Relaxed structures: Ta

One point defect at a time was put into pure Ta: Ta vacancy; Ta interstitial; C interstitial. The perfect cell has 32 atoms. Its lattice was held, and the atoms relaxed.

A neutral Ta interstitial in Ta (Im-3m), 32-atom cell, relaxed in PBEsol (GPAW):
{"group": "I-42m", "cell": {"a": 9.285, "c": 13.131}, "sites": [["Ta", "2a", 0, 0, 0], ["Ta", "8i", 0.1188, 0.1188, 0.1833], ["Ta", "8i", 0.119, 0.119, 0.4366], ["Ta", "8i", 0.1288, 0.1288, 0.686], ["Ta", "8i", 0.1644, 0.1644, 0.916], ["Ta", "16j", 0.1082, 0.3672, 0.3069], ["Ta", "16j", 0.1232, 0.3745, 0.0615]]}
